Relaxed structures: Sr3MoO6

In Sr3MoO6, one Sr atom in 12 was replaced by K, Sc or La. All runs used one cell of 40 atoms, in which the atoms and the lattice relaxed.

Sr3MoO6 (R-3), relaxed in HSE06:
{"group": "R-3", "cell": {"a": 9.789, "c": 11.446}, "sites": [["Mo", "3a", 0, 0, 0], ["Mo", "3b", 0, 0, 0.5], ["O", "18f", 0.0257, 0.1701, 0.902], ["O", "18f", 0.0267, 0.1759, 0.4074], ["Sr", "18f", 0.0409, 0.2693, 0.2056]]}

Sr3MoO6 (R-3), relaxed in PBEsol:
{"group": "R-3", "cell": {"a": 9.755, "c": 11.385}, "sites": [["Mo", "3a", 0, 0, 0], ["Mo", "3b", 0, 0, 0.5], ["O", "18f", 0.026, 0.1776, 0.4066], ["O", "18f", 0.0262, 0.1718, 0.9008], ["Sr", "18f", 0.0415, 0.2698, 0.2048]]}

Sr3MoO6 (R-3), relaxed in r2SCAN:
{"group": "R-3", "cell": {"a": 9.817, "c": 11.451}, "sites": [["Mo", "3a", 0, 0, 0], ["Mo", "3b", 0, 0, 0.5], ["O", "18f", 0.0255, 0.1763, 0.4069], ["O", "18f", 0.0259, 0.1709, 0.9014], ["Sr", "18f", 0.0411, 0.2698, 0.2052]]}

K substituting for Sr in Sr3MoO6 (R-3), 1 in 12, spin-polarized, relaxed in HSE06:
40
Lattice="0.0489 -5.7409 -7.6518 4.8183 -2.8538 7.6081 -4.9387 -2.8669 7.6807" pbc="T T T"
O -0.974 -6.835 -3.089
O 1.592 -5.995 -2.951
O -0.451 -4.074 -2.837
Mo 0 -5.873 -1.904
O 0.887 -4.271 -1.025
O -1.563 -5.536 -0.877
O 0.648 -7.137 -0.795
Mo 4.845 -8.576 -0.006
O 3.301 -8.385 1.132
O 0.564 -1.45 1.139
O -3.972 -7.373 1.213
Sr 1.475 -3.769 1.441
Sr 0.883 -8.093 1.522
Sr -2.462 -5.424 1.495
Sr 3.925 -6.256 2.318
Sr -1.555 -2.012 2.307
Sr -2.478 -8.964 2.391
O -0.97 -7.007 2.648
O 1.505 -5.982 2.598
O -0.601 -4.294 2.658
Mo -0.014 -5.737 3.801
O -1.558 -5.583 4.841
O 1.002 -4.57 4.846
O 0.574 -7.217 4.916
Sr 1.428 -9.517 5.3
Sr -3.936 -4.968 5.274
Sr 2.415 -2.549 5.258
Sr -1.549 -7.664 6.145
Sr 2.405 -6.077 6.197
K -0.944 -3.477 6.213
O 3.843 -4.066 6.516
O -0.698 -9.981 6.554
O -3.46 -3.008 6.609
O -1.107 -7.014 8.486
O 1.49 -5.985 8.478
O -0.668 -4.256 8.61
Mo -0.101 -5.743 9.553
O 0.51 -7.281 10.585
O -1.691 -5.551 10.648
O 0.934 -4.544 10.672

K substituting for Sr in Sr3MoO6 (R-3), 1 in 12, spin-polarized, relaxed in PBEsol:
40
Lattice="0.0466 -5.7112 -7.6114 4.8072 -2.833 7.5648 -4.9227 -2.8458 7.634" pbc="T T T"
O -0.979 -6.793 -3.102
O 1.611 -5.95 -2.956
O -0.474 -4.046 -2.845
Mo 0.002 -5.808 -1.911
O 0.922 -4.251 -0.973
O -1.579 -5.508 -0.863
O 0.664 -7.093 -0.79
Mo 4.831 -8.526 -0.012
O 3.277 -8.331 1.129
O 0.568 -1.461 1.144
O -3.952 -7.318 1.212
Sr 1.48 -3.753 1.442
Sr 0.874 -8.044 1.501
Sr -2.458 -5.387 1.483
Sr 3.918 -6.231 2.322
Sr -1.554 -1.996 2.277
Sr -2.47 -8.918 2.359
O -0.98 -6.973 2.618
O 1.512 -5.953 2.58
O -0.607 -4.253 2.627
Mo -0.021 -5.702 3.777
O -1.573 -5.543 4.833
O 1.003 -4.521 4.83
O 0.569 -7.188 4.902
Sr 2.398 -2.519 5.243
Sr 1.44 -9.458 5.272
Sr -3.931 -4.961 5.261
Sr -1.547 -7.623 6.109
Sr 2.396 -6.044 6.139
K -0.935 -3.428 6.153
O -0.69 -9.909 6.489
O 3.826 -4.057 6.468
O -3.428 -2.997 6.554
O -1.1 -7.005 8.442
O 1.502 -5.941 8.414
O -0.683 -4.214 8.537
Mo -0.094 -5.702 9.5
O 0.531 -7.245 10.537
O -1.698 -5.516 10.596
O 0.937 -4.485 10.61

Sc substituting for Sr in Sr3MoO6 (R-3), 1 in 12, spin-polarized, relaxed in HSE06:
40
Lattice="-0.0732 -5.6225 -7.5321 4.9036 -2.8414 7.601 -4.8231 -2.8795 7.5356" pbc="T T T"
O -0.993 -6.68 -3.197
O -0.522 -4.079 -2.873
O 1.602 -5.934 -2.829
Mo -0.074 -5.656 -1.955
O 0.218 -7.457 -0.957
O -1.642 -5.424 -0.9
O 0.967 -4.606 -0.699
O 0.623 -1.438 1.029
O 3.236 -8.187 1.143
O -3.897 -7.228 1.217
Sr 0.818 -7.886 1.394
Sr -2.408 -5.363 1.397
Sr 1.507 -3.703 1.485
Sr -1.528 -1.926 2.15
Sr -2.471 -8.836 2.327
Sr 3.951 -6.235 2.437
O -0.613 -4.218 2.721
O -1.037 -6.835 2.829
O 1.528 -5.787 2.818
Mo -0.027 -5.618 3.87
O 0.597 -7.088 4.914
O 0.806 -4.361 5.096
Sr 1.599 -9.443 5.211
O -1.48 -5.367 5.168
Sr 2.421 -2.554 5.304
Sr -3.872 -5.099 5.369
Sr -1.462 -7.672 6.127
Sr 2.431 -5.983 6.129
Sc -0.898 -3.6 6.335
O -0.452 -9.945 6.387
O 3.913 -4.096 6.444
O -2.89 -3.067 6.379
Mo 0.031 -11.286 7.605
O -0.608 -4.174 8.195
O -0.934 -6.999 8.44
O 1.596 -5.973 8.413
Mo 0.057 -5.782 9.518
O 0.958 -4.363 10.392
O -1.549 -5.454 10.463
O 0.644 -7.138 10.598

Sc substituting for Sr in Sr3MoO6 (R-3), 1 in 12, spin-polarized, relaxed in PBEsol:
40
Lattice="-0.0603 -5.5678 -7.4889 4.8864 -2.8385 7.5677 -4.7935 -2.8545 7.5026" pbc="T T T"
O -1.019 -6.836 -3.041
O 1.598 -5.879 -2.851
O -0.572 -4.103 -2.929
Mo -0.078 -5.643 -1.912
O 0.299 -7.371 -0.864
O -1.676 -5.373 -0.876
O 0.949 -4.519 -0.71
Mo -4.796 -8.398 -0.009
O 3.284 -8.153 1.133
O 0.607 -1.454 1.084
O -3.858 -7.182 1.155
Sr -2.374 -5.284 1.415
Sr 0.849 -7.818 1.456
Sr 1.517 -3.681 1.487
Sr -1.508 -1.915 2.21
Sr -2.424 -8.774 2.328
Sr 3.947 -6.154 2.379
O -0.587 -4.158 2.697
O -1.038 -6.8 2.813
O 1.573 -5.747 2.8
Mo -0.012 -5.56 3.864
O 0.606 -7.049 4.924
O 0.826 -4.294 5.135
Sr 1.565 -9.356 5.207
O -1.479 -5.273 5.174
Sr -3.839 -5.125 5.254
Sr 2.428 -2.513 5.275
Sr -1.461 -7.592 6.081
Sr 2.438 -5.955 6.081
Sc -0.858 -3.531 6.276
O -0.474 -9.832 6.393
O 3.994 -4.062 6.392
O -2.986 -3.061 6.414
O -0.597 -4.144 8.138
O -0.92 -6.964 8.367
O 1.662 -5.897 8.361
Mo 0.074 -5.713 9.43
O -1.541 -5.425 10.435
O 0.977 -4.297 10.364
O 0.686 -7.123 10.522

Sc substituting for Sr in Sr3MoO6 (R-3), 1 in 12, spin-polarized, relaxed in r2SCAN:
40
Lattice="-0.0815 -5.6358 -7.524 4.9265 -2.8408 7.5925 -4.8371 -2.8832 7.52" pbc="T T T"
O -1 -6.726 -3.199
O -0.541 -4.091 -2.885
O 1.614 -5.941 -2.835
Mo -0.077 -5.678 -1.948
O 0.222 -7.46 -0.944
O -1.664 -5.438 -0.898
O 0.966 -4.588 -0.7
O 0.631 -1.445 1.035
O 3.243 -8.192 1.133
O -3.91 -7.241 1.199
Sr 0.82 -7.892 1.409
Sr -2.425 -5.366 1.4
Sr 1.518 -3.704 1.491
Sr -1.534 -1.933 2.131
Sr -2.478 -8.855 2.315
Sr 3.964 -6.231 2.427
O -0.62 -4.216 2.702
O -1.052 -6.855 2.824
O 1.539 -5.802 2.805
Mo -0.032 -5.621 3.866
O 0.604 -7.108 4.914
O 0.811 -4.353 5.094
Sr 1.608 -9.449 5.194
O -1.487 -5.37 5.174
Sr 2.434 -2.552 5.305
Sr -3.885 -5.131 5.368
Sr -1.467 -7.689 6.108
Sr 2.447 -5.994 6.1
O -0.459 -9.958 6.348
Sc -0.904 -3.594 6.318
O 3.932 -4.105 6.442
O -2.901 -3.067 6.376
Mo 0.039 -11.3 7.582
O -0.615 -4.181 8.18
O -0.933 -7.022 8.42
O 1.611 -5.971 8.386
Mo 0.064 -5.783 9.499
O 0.969 -4.349 10.38
O -1.555 -5.468 10.461
O 0.668 -7.153 10.588

La substituting for Sr in Sr3MoO6 (R-3), 1 in 12, spin-polarized, relaxed in HSE06:
40
Lattice="-0.0218 -5.6652 -7.6309 4.9293 -2.8028 7.6228 -4.9086 -2.8162 7.6047" pbc="T T T"
Mo -0.021 -5.665 -7.626
O 1.54 -5.903 -2.978
O -0.616 -4.216 -2.992
O -1.052 -7.015 -2.935
Mo -0.019 -5.657 -1.905
O 0.571 -7.208 -0.875
O -1.615 -5.442 -0.868
O 0.952 -4.447 -0.827
O 3.383 -8.25 1.101
O -3.96 -7.248 1.066
O 0.59 -1.434 1.116
Sr 0.909 -7.892 1.463
Sr -2.424 -5.315 1.454
Sr 1.541 -3.709 1.493
Sr -2.464 -8.799 2.308
Sr 3.985 -6.177 2.322
Sr -1.522 -1.925 2.352
O -1.008 -6.893 2.637
O 1.606 -5.845 2.643
O -0.587 -4.185 2.728
Mo 0.007 -5.655 3.788
O 0.568 -7.047 4.954
O -1.62 -5.384 5.045
O 0.986 -4.331 5.042
Sr 1.509 -9.333 5.248
Sr -4.007 -5.116 5.246
Sr 2.511 -2.466 5.254
Sr -1.543 -7.565 6.126
Sr 2.437 -5.954 6.145
La -0.894 -3.407 6.117
O -0.57 -9.85 6.465
O 3.994 -4.031 6.496
O -3.326 -3.044 6.463
O -0.977 -6.867 8.43
O -0.584 -4.108 8.386
O 1.619 -5.848 8.463
Mo 0.029 -5.64 9.507
O -1.563 -5.373 10.54
O 0.597 -7.114 10.558
O 0.995 -4.351 10.552

La substituting for Sr in Sr3MoO6 (R-3), 1 in 12, spin-polarized, relaxed in PBEsol:
40
Lattice="-0.0162 -5.6362 -7.5787 4.9051 -2.8104 7.5834 -4.8744 -2.8114 7.5634" pbc="T T T"
O 1.586 -5.874 -2.958
O -0.622 -4.172 -2.986
O -1.029 -7.008 -2.918
Mo -0.009 -5.629 -1.897
O 0.591 -7.206 -0.837
O -1.619 -5.423 -0.842
O 0.977 -4.391 -0.815
Mo 4.883 -8.446 0.009
O 3.34 -8.222 1.136
O -3.905 -7.205 1.094
O 0.592 -1.452 1.125
Sr -2.421 -5.275 1.447
Sr 0.927 -7.902 1.474
Sr 1.533 -3.685 1.47
Sr -2.456 -8.787 2.3
Sr 3.991 -6.161 2.303
Sr -1.517 -1.921 2.326
O -0.976 -6.856 2.682
O 1.577 -5.826 2.685
O -0.581 -4.166 2.677
Mo 0.012 -5.635 3.774
O 0.588 -7.061 4.933
O -1.552 -5.364 4.978
O 0.947 -4.353 4.977
Sr 1.514 -9.32 5.24
Sr -3.976 -5.105 5.238
Sr 2.496 -2.465 5.239
Sr -1.516 -7.562 6.1
Sr 2.443 -5.968 6.111
La -0.901 -3.354 6.115
O -0.565 -9.81 6.427
O 3.953 -4.048 6.437
O -3.268 -3.047 6.414
O -0.601 -4.076 8.341
O -0.977 -6.891 8.382
O 1.635 -5.838 8.402
Mo 0.032 -5.638 9.466
O 0.629 -7.122 10.526
O -1.588 -5.385 10.495
O 1.001 -4.325 10.51

La substituting for Sr in Sr3MoO6 (R-3), 1 in 12, spin-polarized, relaxed in r2SCAN:
40
Lattice="-0.0251 -5.6813 -7.6202 4.9457 -2.8153 7.6175 -4.921 -2.8301 7.5964" pbc="T T T"
Mo -0.025 -5.68 -7.616
O 1.559 -5.915 -2.976
O -0.631 -4.222 -2.995
O -1.05 -7.042 -2.94
Mo -0.021 -5.677 -1.903
O 0.581 -7.236 -0.863
O -1.63 -5.468 -0.857
O 0.954 -4.445 -0.818
O 3.382 -8.275 1.117
O -3.966 -7.266 1.073
O 0.595 -1.446 1.124
Sr 0.915 -7.926 1.474
Sr -2.441 -5.328 1.462
Sr 1.546 -3.715 1.495
Sr -2.472 -8.833 2.304
Sr 4 -6.191 2.317
Sr -1.531 -1.937 2.337
O -1.015 -6.919 2.645
O 1.612 -5.861 2.649
O -0.592 -4.197 2.717
Mo 0.008 -5.678 3.787
O 0.574 -7.083 4.959
O -1.62 -5.411 5.038
O 0.991 -4.353 5.033
Sr -4.018 -5.147 5.25
Sr 1.517 -9.365 5.255
Sr 2.516 -2.477 5.258
Sr -1.552 -7.604 6.116
Sr 2.456 -5.984 6.132
La -0.899 -3.418 6.106
O -3.329 -3.061 6.447
O -0.576 -9.881 6.453
O 4 -4.055 6.487
O -0.977 -6.908 8.417
O 1.635 -5.863 8.448
O -0.595 -4.121 8.378
Mo 0.03 -5.662 9.5
O -1.577 -5.404 10.537
O 0.613 -7.146 10.56
O 1 -4.356 10.552
